Relaxed structures: LiMnO2

In LiMnO2, every Mn atom was replaced by Fe or Ni. Each began in the structure of LiMnO2, and the atoms and the lattice relaxed within its symmetry.

LiFeO2 (I41/amd), spin-polarized, relaxed in PBEsol (Quantum ESPRESSO):
{"group": "I4_1/amd", "origin": 2, "cell": {"a": 5.806, "c": 8.432}, "sites": [["Fe", "8c", 0, 0, 0], ["Li", "8d", 0, 0, 0.5], ["O", "16h", 0, 0.0138, 0.757]]}

LiNiO2 (Fddd), spin-polarized, relaxed in PBEsol (Quantum ESPRESSO):
{"group": "Fddd", "origin": 2, "cell": {"a": 7.905, "b": 7.914, "c": 8.459}, "sites": [["Li", "16d", 0, 0, 0.5], ["Ni", "16c", 0, 0, 0], ["O", "32h", 0.0109, 0.0114, 0.247]]}
